Relaxed structures: Ba2GeP2

In Ba2GeP2, one Ge atom in 8 was replaced by B or Sb. All runs used one cell of 40 atoms, in which the atoms and the lattice relaxed.

Ba2GeP2 (P21/c), relaxed in r2SCAN+D3(BJ)-ATM:
{"group": "P2_1/c", "cell": {"a": 8.567, "b": 9.543, "c": 7.499, "beta": 106.01}, "sites": [["Ba", "4e", 0.0079, 0.6423, 0.7612], ["Ba", "4e", 0.4802, 0.163, 0.5994], ["Ge", "4e", 0.3571, 0.5295, 0.4737], ["P", "4e", 0.237, 0.0986, 0.1578], ["P", "4e", 0.2446, 0.596, 0.173]]}

B substituting for Ge in Ba2GeP2 (P21/c), 1 in 8, spin-polarized, relaxed in r2SCAN:
40
Lattice="-6.4944 -0.0044 -7.1844 2.0717 9.571 -7.1739 2.1071 -9.6117 -7.2173" pbc="T T T"
Ba -2.798 1.274 -19.628
P -1.647 -3.901 -16.85
P -1.549 0.801 -16.461
Ba -3.849 -6.214 -16.107
Ba -3.838 3.397 -16.085
Ba 0.246 3.176 -15.079
B -1.276 0.009 -14.733
Ge 0.804 -0.111 -14.157
Ba -0.491 -3.246 -13.694
P -2.468 -0.752 -13.428
P -2.697 8.627 -13.195
P -2.674 -5.747 -13.145
P -2.687 3.889 -13.133
Ba -4.858 1.336 -12.531
P 1.34 -0.963 -12.081
P 1.432 3.831 -11.918
Ba -0.814 1.556 -11.559
Ba -0.759 -8.057 -11.499
Ge -2.315 -5.102 -10.982
Ge -2.337 4.502 -10.966
Ge 0.029 -4.535 -10.614
Ge 0.011 5.049 -10.589
Ba -1.51 -1.577 -10.104
Ba -1.529 7.99 -10.011
P -3.729 -3.865 -9.665
P -3.722 0.886 -9.553
Ba 2.579 -1.358 -9.067
P 0.367 -3.897 -8.448
P 0.36 0.931 -8.356
P 0.354 5.667 -8.419
P 0.348 -8.714 -8.318
Ba -1.839 3.217 -7.9
Ge -3.371 0.264 -7.379
Ge -1.031 -0.283 -7.005
Ba -2.566 -3.238 -6.486
Ba 1.547 -3.442 -5.489
Ba 1.497 6.147 -5.453
P -0.666 -0.926 -4.843
P -0.675 3.845 -4.726
Ba 0.471 -1.367 -1.857

B substituting for Ge in Ba2GeP2 (P21/c), 1 in 8, spin-polarized, relaxed in PBEsol:
40
Lattice="-6.3886 -0.0083 -7.0842 2.0346 9.3815 -7.0654 2.0774 -9.4366 -7.1262" pbc="T T T"
Ba -2.756 1.24 -19.349
P -1.644 -3.832 -16.592
P -1.518 0.782 -16.263
Ba -3.795 -6.124 -15.895
Ba -3.779 3.308 -15.873
Ba 0.241 3.106 -14.867
B -1.256 -0.004 -14.531
Ge 0.796 -0.138 -13.96
Ba -0.486 -3.21 -13.509
P -2.445 -0.756 -13.219
P -2.625 -5.661 -13.005
P -2.648 3.808 -12.987
P -2.675 8.435 -12.971
Ba -4.79 1.318 -12.366
P 1.31 -0.976 -11.871
P 1.437 3.74 -11.781
Ba -0.799 1.511 -11.413
Ba -0.742 -7.928 -11.346
Ge -2.291 -5.045 -10.826
Ge -2.322 4.378 -10.803
Ge 0.055 -4.421 -10.479
Ge 0.031 4.972 -10.446
Ba -1.493 -1.54 -9.966
Ba -1.508 7.836 -9.856
P -3.687 -3.785 -9.508
P -3.66 0.876 -9.46
Ba 2.545 -1.353 -8.934
P 0.358 -3.82 -8.294
P 0.373 0.92 -8.275
P 0.346 5.549 -8.259
P 0.372 -8.549 -8.233
Ba -1.809 3.161 -7.79
Ge -3.337 0.283 -7.27
Ge -0.995 -0.311 -6.914
Ba -2.522 -3.194 -6.398
Ba 1.547 -3.354 -5.411
Ba 1.472 6.038 -5.36
P -0.662 -0.923 -4.733
P -0.645 3.754 -4.684
Ba 0.473 -1.36 -1.818

B substituting for Ge in Ba2GeP2 (P21/c), 1 in 8, spin-polarized, relaxed in r2SCAN+D3(BJ)-ATM:
40
Lattice="-6.4609 -0.007 -7.1552 2.0528 9.5136 -7.1337 2.0883 -9.5598 -7.1844" pbc="T T T"
Ba -2.801 1.272 -19.526
P -1.661 -3.882 -16.766
P -1.556 0.794 -16.39
Ba -3.841 -6.201 -16.032
Ba -3.828 3.359 -16.01
Ba 0.226 3.157 -15.001
B -1.284 0.003 -14.662
Ge 0.79 -0.119 -14.09
Ba -0.495 -3.239 -13.632
P -2.475 -0.763 -13.36
P -2.668 -5.722 -13.092
P -2.682 3.861 -13.077
P -2.701 8.568 -13.122
Ba -4.842 1.336 -12.474
P 1.322 -0.966 -12.016
P 1.425 3.805 -11.865
Ba -0.818 1.54 -11.503
Ba -0.768 -8.021 -11.443
Ge -2.314 -5.076 -10.934
Ge -2.336 4.47 -10.912
Ge 0.023 -4.519 -10.56
Ge 0.007 5.017 -10.537
Ba -1.511 -1.568 -10.061
Ba -1.527 7.943 -9.964
P -3.723 -3.842 -9.617
P -3.708 0.879 -9.518
Ba 2.557 -1.366 -9.026
P 0.355 -3.877 -8.4
P 0.345 5.632 -8.37
P 0.347 -8.659 -8.285
P 0.359 0.927 -8.324
Ba -1.837 3.198 -7.861
Ge -3.362 0.262 -7.345
Ge -1.026 -0.287 -6.974
Ba -2.552 -3.224 -6.459
Ba 1.545 -3.399 -5.467
Ba 1.486 6.122 -5.424
P -0.668 -0.923 -4.813
P -0.667 3.816 -4.707
Ba 0.466 -1.37 -1.846

Sb substituting for Ge in Ba2GeP2 (P21/c), 1 in 8, relaxed in r2SCAN:
40
Lattice="-6.5344 -0.0462 -7.2755 2.1154 9.616 -7.2376 2.0574 -9.6564 -7.3075" pbc="T T T"
Ba -2.849 1.306 -19.962
P -1.701 -3.92 -17.045
P -1.69 0.858 -17.042
Ba -3.879 -6.242 -16.319
Ba -3.848 3.381 -16.269
Ba 0.292 3.241 -15.265
Sb -1.34 0.318 -14.658
Ge 1.28 -0.599 -14.438
Ba -0.542 -3.291 -13.831
P -2.858 -1.147 -13.358
P -2.707 8.64 -13.391
P -2.712 -5.79 -13.295
P -2.696 3.886 -13.243
Ba -4.927 1.288 -12.644
P 1.392 -0.916 -12.156
P 1.411 3.835 -12.034
Ba -0.816 -8.101 -11.675
Ba -0.771 1.581 -11.549
Ge -2.368 -5.144 -11.127
Ge -2.349 4.525 -11.081
Ge -0.024 -4.573 -10.741
Ge 0.004 5.055 -10.689
Ba -1.586 -1.625 -10.18
Ba -1.555 8.019 -10.157
P -3.779 -3.928 -9.782
P -3.728 0.887 -9.645
Ba 2.529 -1.41 -9.196
P 0.326 -3.931 -8.568
P 0.354 -8.673 -8.454
P 0.363 5.67 -8.523
P 0.372 0.922 -8.394
Ba -1.833 3.214 -7.977
Ge -3.401 0.259 -7.466
Ge -1.048 -0.322 -7.082
Ba -2.629 -3.257 -6.548
Ba 1.475 -3.499 -5.541
Ba 1.513 6.182 -5.513
P -0.719 -0.943 -4.901
P -0.664 3.86 -4.763
Ba 0.473 -1.349 -1.91

Sb substituting for Ge in Ba2GeP2 (P21/c), 1 in 8, relaxed in PBEsol:
40
Lattice="-6.4298 -0.0358 -7.1783 2.0728 9.4381 -7.1457 2.0239 -9.4659 -7.1967" pbc="T T T"
Ba -2.819 1.317 -19.695
P -1.708 -3.809 -16.782
P -1.655 0.9 -16.835
Ba -3.832 -6.111 -16.096
Ba -3.812 3.333 -16.056
Ba 0.269 3.204 -15.054
Sb -1.269 0.288 -14.471
Ge 1.331 -0.647 -14.253
Ba -0.549 -3.232 -13.636
P -2.702 8.476 -13.19
P -2.667 -5.68 -13.147
P -2.828 -1.099 -13.137
P -2.653 3.798 -13.108
Ba -4.865 1.298 -12.48
P 1.358 -0.909 -11.954
P 1.399 3.758 -11.897
Ba -0.802 -7.947 -11.504
Ba -0.771 1.542 -11.4
Ge -2.361 -5.068 -10.959
Ge -2.348 4.404 -10.922
Ge -0.015 -4.446 -10.59
Ge 0.006 4.997 -10.552
Ba -1.565 -1.568 -10.04
Ba -1.549 7.888 -10.037
P -3.747 -3.817 -9.619
P -3.667 0.901 -9.55
Ba 2.495 -1.372 -9.048
P 0.368 -8.48 -8.358
P 0.308 -3.824 -8.404
P 0.33 5.601 -8.371
P 0.383 0.936 -8.305
Ba -1.808 3.172 -7.87
Ge -3.368 0.295 -7.357
Ge -1.014 -0.342 -6.996
Ba -2.594 -3.199 -6.459
Ba 1.452 -3.417 -5.45
Ba 1.492 6.076 -5.43
P -0.715 -0.937 -4.8
P -0.639 3.777 -4.725
Ba 0.474 -1.329 -1.877

Sb substituting for Ge in Ba2GeP2 (P21/c), 1 in 8, relaxed in r2SCAN+D3(BJ)-ATM:
40
Lattice="-6.5022 -0.0442 -7.2461 2.0934 9.5713 -7.2005 2.0358 -9.6078 -7.2653" pbc="T T T"
Ba -2.858 1.317 -19.861
P -1.721 -3.89 -16.953
P -1.696 0.864 -16.961
Ba -3.874 -6.215 -16.236
Ba -3.848 3.359 -16.189
Ba 0.261 3.233 -15.182
Sb -1.345 0.314 -14.585
Ge 1.268 -0.596 -14.366
Ba -0.547 -3.276 -13.764
P -2.862 -1.145 -13.289
P -2.718 8.601 -13.326
P -2.707 -5.762 -13.236
P -2.695 3.863 -13.185
Ba -4.907 1.295 -12.583
P 1.368 -0.914 -12.087
P 1.396 3.811 -11.978
Ba -0.827 -8.063 -11.609
Ba -0.783 1.571 -11.488
Ge -2.371 -5.111 -11.074
Ge -2.355 4.496 -11.023
Ge -0.035 -4.553 -10.682
Ge -0.007 5.035 -10.638
Ba -1.584 -1.61 -10.136
Ba -1.557 7.984 -10.117
P -3.777 -3.9 -9.731
P -3.714 0.892 -9.607
Ba 2.505 -1.41 -9.146
P 0.308 -3.904 -8.515
P 0.349 5.651 -8.475
P 0.349 -8.618 -8.412
P 0.371 0.926 -8.355
Ba -1.832 3.203 -7.934
Ge -3.391 0.262 -7.433
Ge -1.046 -0.318 -7.048
Ba -2.62 -3.241 -6.521
Ba 1.455 -3.474 -5.511
Ba 1.5 6.162 -5.486
P -0.722 -0.942 -4.872
P -0.657 3.839 -4.746
Ba 0.465 -1.349 -1.9

Sb substituting for Ge in Ba2GeP2 (P21/c), 1 in 8, relaxed in HSE06:
40
Lattice="-6.523 -0.0389 -7.2594 2.1108 9.5933 -7.2304 2.0595 -9.625 -7.287" pbc="T T T"
Ba -2.846 1.305 -19.923
P -1.692 -3.906 -16.999
P -1.679 0.879 -17.001
Ba -3.873 -6.201 -16.283
Ba -3.849 3.396 -16.247
Ba 0.293 3.239 -15.239
Sb -1.328 0.326 -14.628
Ge 1.277 -0.593 -14.411
Ba -0.541 -3.272 -13.798
P -2.706 8.638 -13.37
P -2.695 -5.782 -13.267
P -2.845 -1.134 -13.333
P -2.687 3.87 -13.221
Ba -4.915 1.281 -12.622
P 1.391 -0.922 -12.132
P 1.41 3.844 -12.018
Ba -0.803 -8.07 -11.647
Ba -0.756 1.587 -11.535
Ge -2.357 -5.115 -11.107
Ge -2.343 4.515 -11.06
Ge -0.024 -4.562 -10.71
Ge 0 5.052 -10.667
Ba -1.586 -1.614 -10.159
Ba -1.566 8.004 -10.138
P -3.771 -3.915 -9.756
P -3.71 0.909 -9.63
Ba 2.533 -1.389 -9.176
P 0.319 -3.899 -8.544
P 0.359 5.682 -8.504
P 0.357 -8.647 -8.432
P 0.375 0.919 -8.383
Ba -1.819 3.21 -7.962
Ge -3.389 0.262 -7.458
Ge -1.049 -0.309 -7.064
Ba -2.631 -3.239 -6.53
Ba 1.484 -3.495 -5.529
Ba 1.519 6.154 -5.498
P -0.724 -0.95 -4.89
P -0.663 3.857 -4.759
Ba 0.475 -1.328 -1.905
